Relaxed structures: Ni6HfGe4

In Ni6HfGe4, every Ni atom was replaced by Co, Ru, Pd or Pt. Each began in the structure of Ni6HfGe4, and the atoms and the lattice relaxed within its symmetry.

Ni6HfGe4 (P-6m2), relaxed in PBEsol (our DFT code):
{"group": "P-6m2", "cell": {"a": 6.719, "c": 3.608}, "sites": [["Ge", "1c", "1/3", "2/3", 0], ["Ge", "3k", 0.3773, 0.1887, 0.5], ["Hf", "1a", 0, 0, 0], ["Ni", "3j", 0.5358, 0.0717, 0], ["Ni", "3k", 0.2018, 0.4036, 0.5]]}

Ni6HfGe4 (P-6m2), relaxed in vdW-DF-cx (VASP):
{"group": "P-6m2", "cell": {"a": 6.74, "c": 3.608}, "sites": [["Ge", "1c", "1/3", "2/3", 0], ["Ge", "3k", 0.3769, 0.1884, 0.5], ["Hf", "1a", 0, 0, 0], ["Ni", "3j", 0.5358, 0.0717, 0], ["Ni", "3k", 0.2014, 0.4029, 0.5]]}

Ni6HfGe4 (P-6m2), relaxed in vdW-DF2 (VASP):
{"group": "P-6m2", "cell": {"a": 7.056, "c": 3.707}, "sites": [["Ge", "1c", "1/3", "2/3", 0], ["Ge", "3k", 0.3722, 0.1861, 0.5], ["Hf", "1a", 0, 0, 0], ["Ni", "3j", 0.5364, 0.0728, 0], ["Ni", "3k", 0.1986, 0.3972, 0.5]]}

Ni6HfGe4 (P-6m2), relaxed in HSE06 (our DFT code):
{"group": "P-6m2", "cell": {"a": 6.751, "c": 3.597}, "sites": [["Ge", "1c", "1/3", "2/3", 0], ["Ge", "3k", 0.3773, 0.1887, 0.5], ["Hf", "1a", 0, 0, 0], ["Ni", "3j", 0.5355, 0.071, 0], ["Ni", "3k", 0.201, 0.402, 0.5]]}

Ni6HfGe4 (P-6m2), relaxed in WC (SIESTA):
{"group": "P-6m2", "cell": {"a": 6.755, "c": 3.62}, "sites": [["Ge", "1c", "1/3", "2/3", 0], ["Ge", "3k", 0.3775, 0.1888, 0.5], ["Hf", "1a", 0, 0, 0], ["Ni", "3j", 0.5358, 0.0716, 0], ["Ni", "3k", 0.2017, 0.4034, 0.5]]}

Co6HfGe4 (P-6m2), relaxed in PBEsol (our DFT code):
{"group": "P-6m2", "cell": {"a": 6.671, "c": 3.561}, "sites": [["Co", "3j", 0.5348, 0.0697, 0], ["Co", "3k", 0.2018, 0.4035, 0.5], ["Ge", "1c", "1/3", "2/3", 0], ["Ge", "3k", 0.3855, 0.1928, 0.5], ["Hf", "1a", 0, 0, 0]]}

Co6HfGe4 (P-6m2), relaxed in vdW-DF2 (VASP):
{"group": "P-6m2", "cell": {"a": 6.97, "c": 3.648}, "sites": [["Co", "3j", 0.535, 0.0699, 0], ["Co", "3k", 0.1991, 0.3983, 0.5], ["Ge", "1c", "1/3", "2/3", 0], ["Ge", "3k", 0.3822, 0.1911, 0.5], ["Hf", "1a", 0, 0, 0]]}

Co6HfGe4 (P-6m2), relaxed in HSE06 (our DFT code):
{"group": "P-6m2", "cell": {"a": 6.682, "c": 3.541}, "sites": [["Co", "3j", 0.5342, 0.0683, 0], ["Co", "3k", 0.2013, 0.4026, 0.5], ["Ge", "1c", "1/3", "2/3", 0], ["Ge", "3k", 0.3881, 0.1941, 0.5], ["Hf", "1a", 0, 0, 0]]}

Ru6HfGe4 (P-6m2), unstable to distortion according to a learned potential, relaxed in PBEsol (our DFT code):
{"group": "P-6m2", "cell": {"a": 7.05, "c": 3.79}, "sites": [["Ge", "1c", "1/3", "2/3", 0], ["Ge", "3k", 0.3828, 0.1914, 0.5], ["Hf", "1a", 0, 0, 0], ["Ru", "3j", 0.5378, 0.0755, 0], ["Ru", "3k", 0.2001, 0.4002, 0.5]]}

Ru6HfGe4 (P-6m2), unstable to distortion according to a learned potential, relaxed in vdW-DF2 (VASP):
{"group": "P-6m2", "cell": {"a": 7.352, "c": 3.893}, "sites": [["Ge", "1c", "1/3", "2/3", 0], ["Ge", "3k", 0.3771, 0.1885, 0.5], ["Hf", "1a", 0, 0, 0], ["Ru", "3j", 0.5385, 0.0769, 0], ["Ru", "3k", 0.1977, 0.3954, 0.5]]}

Ru6HfGe4 (P-6m2), unstable to distortion according to a learned potential, relaxed in HSE06 (our DFT code):
{"group": "P-6m2", "cell": {"a": 7.041, "c": 3.8}, "sites": [["Ge", "1c", "1/3", "2/3", 0], ["Ge", "3k", 0.3835, 0.1918, 0.5], ["Hf", "1a", 0, 0, 0], ["Ru", "3j", 0.538, 0.0759, 0], ["Ru", "3k", 0.2011, 0.4023, 0.5]]}

Pd6HfGe4 (P-6m2), relaxed in PBEsol (our DFT code):
{"group": "P-6m2", "cell": {"a": 7.471, "c": 3.545}, "sites": [["Ge", "1c", "1/3", "2/3", 0], ["Ge", "3k", 0.37, 0.185, 0.5], ["Hf", "1a", 0, 0, 0], ["Pd", "3j", 0.5348, 0.0696, 0], ["Pd", "3k", 0.1903, 0.3806, 0.5]]}

Pd6HfGe4 (P-6m2), relaxed in vdW-DF2 (VASP):
{"group": "P-6m2", "cell": {"a": 8.085, "c": 3.53}, "sites": [["Ge", "1c", "1/3", "2/3", 0], ["Ge", "3k", 0.371, 0.1855, 0.5], ["Hf", "1a", 0, 0, 0], ["Pd", "3j", 0.5326, 0.0651, 0], ["Pd", "3k", 0.1744, 0.3487, 0.5]]}

Pd6HfGe4 (P-6m2), relaxed in HSE06 (our DFT code):
{"group": "P-6m2", "cell": {"a": 7.552, "c": 3.516}, "sites": [["Ge", "1c", "1/3", "2/3", 0], ["Ge", "3k", 0.3692, 0.1846, 0.5], ["Hf", "1a", 0, 0, 0], ["Pd", "3j", 0.5349, 0.0698, 0], ["Pd", "3k", 0.1888, 0.3775, 0.5]]}

Pt6HfGe4 (P-6m2), relaxed in PBEsol (our DFT code) (doubtful: two programs disagree under PBEsol):
{"group": "P-6m2", "cell": {"a": 7.488, "c": 3.657}, "sites": [["Ge", "1c", "1/3", "2/3", 0], ["Ge", "3k", 0.3856, 0.1928, 0.5], ["Hf", "1a", 0, 0, 0], ["Pt", "3j", 0.5306, 0.0612, 0], ["Pt", "3k", 0.1755, 0.3511, 0.5]]}

Pt6HfGe4 (P-6m2), relaxed in vdW-DF-cx (VASP):
{"group": "P-6m2", "cell": {"a": 7.549, "c": 3.627}, "sites": [["Ge", "1c", "1/3", "2/3", 0], ["Ge", "3k", 0.386, 0.193, 0.5], ["Hf", "1a", 0, 0, 0], ["Pt", "3j", 0.5301, 0.0601, 0], ["Pt", "3k", 0.1732, 0.3464, 0.5]]}

Pt6HfGe4 (P-6m2), relaxed in vdW-DF2 (VASP):
{"group": "P-6m2", "cell": {"a": 8.167, "c": 3.664}, "sites": [["Ge", "1c", "1/3", "2/3", 0], ["Ge", "3k", 0.3932, 0.1966, 0.5], ["Hf", "1a", 0, 0, 0], ["Pt", "3j", 0.5254, 0.0509, 0], ["Pt", "3k", 0.1544, 0.3088, 0.5]]}

Pt6HfGe4 (P-6m2), relaxed in HSE06 (our DFT code):
{"group": "P-6m2", "cell": {"a": 7.467, "c": 3.695}, "sites": [["Ge", "1c", "1/3", "2/3", 0], ["Ge", "3k", 0.3832, 0.1916, 0.5], ["Hf", "1a", 0, 0, 0], ["Pt", "3j", 0.5317, 0.0633, 0], ["Pt", "3k", 0.1778, 0.3556, 0.5]]}

Pt6HfGe4 (P-6m2), relaxed in WC (SIESTA):
{"group": "P-6m2", "cell": {"a": 7.608, "c": 3.609}, "sites": [["Ge", "1c", "1/3", "2/3", 0], ["Ge", "3k", 0.386, 0.193, 0.5], ["Hf", "1a", 0, 0, 0], ["Pt", "3j", 0.53, 0.06, 0], ["Pt", "3k", 0.1726, 0.3453, 0.5]]}

Pd6HfGe4 (P-6m2), held on the lattice of Ni6HfGe4, relaxed in r2SCAN (our DFT code):
{"group": "P-6m2", "cell": {"a": 6.745, "c": 3.618}, "sites": [["Ge", "1c", "1/3", "2/3", 0], ["Ge", "3k", 0.378, 0.189, 0.5], ["Hf", "1a", 0, 0, 0], ["Pd", "3j", 0.5347, 0.0693, 0], ["Pd", "3k", 0.1968, 0.3936, 0.5]]}

Pd6HfGe4 (P-6m2), held on the lattice of Ni6HfGe4, relaxed in PBEsol (our DFT code):
{"group": "P-6m2", "cell": {"a": 6.719, "c": 3.608}, "sites": [["Ge", "1c", "1/3", "2/3", 0], ["Ge", "3k", 0.3787, 0.1894, 0.5], ["Hf", "1a", 0, 0, 0], ["Pd", "3j", 0.5346, 0.0693, 0], ["Pd", "3k", 0.197, 0.3939, 0.5]]}

Pd6HfGe4 (P-6m2), held on the lattice of Ni6HfGe4, relaxed in vdW-DF2 (VASP):
{"group": "P-6m2", "cell": {"a": 7.058, "c": 3.706}, "sites": [["Ge", "1c", "1/3", "2/3", 0], ["Ge", "3k", 0.3735, 0.1868, 0.5], ["Hf", "1a", 0, 0, 0], ["Pd", "3j", 0.5352, 0.0703, 0], ["Pd", "3k", 0.1952, 0.3903, 0.5]]}

Pd6HfGe4 (P-6m2), held on the lattice of Ni6HfGe4, relaxed in HSE06 (our DFT code):
{"group": "P-6m2", "cell": {"a": 6.751, "c": 3.597}, "sites": [["Ge", "1c", "1/3", "2/3", 0], ["Ge", "3k", 0.3778, 0.1889, 0.5], ["Hf", "1a", 0, 0, 0], ["Pd", "3j", 0.5346, 0.0693, 0], ["Pd", "3k", 0.1967, 0.3935, 0.5]]}
